Crystal record: Rb2NiBr5 (I4mm)

The starting structure is a calculated one from the Open Quantum Materials Database.

VASP relaxed the cell in r2SCAN, with PBE PAW potentials (Ni, Br, Rb_sv), a 500 eV cutoff, Gaussian smearing of 0.1 eV. That geometry also served for the hybrid HSE06 (VASP). A copy was also relaxed with PBEsol (VASP).

Computing times, on virtual CPUs of a shared Intel Xeon server
Method | k-points | One run
r2SCAN (VASP) | 7×7×7 | not given
r2SCAN (GPAW) | 7×7×7 | 15 min on 8 CPUs
PBEsol (VASP) | 7×7×7 | not given
HSE06 (VASP) | 6×6×6 | not given
PBE0-1/3 (VASP) | 2×2×2 | not given
PBEsol+DMFT (w2dynamics) | 6×6×6 | not given
One run is the wall time to compute the 8-atom cell from scratch, at fixed geometry with those k-points, plus any analysis of its bands, orbitals and charges, which differs between methods. HSE06 (VASP) takes its exact exchange from every second k-point along each axis. Semilocal runs correct the energies, forces and stresses of PBE0-1/3 (VASP) for a coarse k-mesh, and a single run's time leaves them out. DMFT's k-points and times are for primitive cells, which can have fewer atoms, and one run covers its bands and all the iterations of its loop.

The formation energy's elemental references include the Br2 molecule. Bulk Rb2NiBr5 was computed with parallel spins. At its relaxed geometry under PBEsol, one antiparallel start ends within 15 meV per magnetic atom, so the true order is left open. That test may not hold for r2SCAN, which finds much larger moments.

Method | Band gap (eV) | Formation energy (eV/atom) | Spin moment per atom (μB) | Volume per atom (Å³)
r2SCAN | 0.56 | −1.362 | 0.12 | 34.35
HSE06 | 0.97 | n/a | 0.12 | n/a
PBEsol | 0.16 | −1.176 | 0.12 | 32.56

In r2SCAN the valence edge is mainly Br p and Ni d; the conduction edge is mainly Br p and Ni d. PBE0-1/3 typically makes a semiconductor's gap 1.1 eV too wide. The hybrid PBE0-1/3 in the program VASP disagrees on the band gap, giving 1.84 eV. Dynamical mean-field theory (PBEsol+DMFT in w2dynamics; U = 8.9 eV and J = 0.93 eV on Ni d; a static U of 3 eV on Br p) describes the paramagnet at 600 K. Such results depend on U and J, and some true Mott insulators stay metals. The paramagnet is a metal whose quasiparticles are damped, so its mass enhancement is rough. It has a mass enhancement of 3.3 and unscreened d moments of up to 1.1 μB.

At 0 K, the machine-learned potential PET-OMat-S finds no imaginary vibration in a supercell of 64 atoms.

data_Rb2NiBr5
_symmetry_space_group_name_H-M 'I4mm'
_symmetry_Int_Tables_number 107
_cell_length_a 7.536
_cell_length_b 7.536
_cell_length_c 9.676
_cell_angle_alpha 90
_cell_angle_beta 90
_cell_angle_gamma 90
loop_
_atom_site_label
_atom_site_fract_x
_atom_site_fract_y
_atom_site_fract_z
Ni1 0 0 0.7806
Br1 0 0 0.0323
Br2 0.2787 0.2787 0.2466
Rb1 0 0.5 0.4993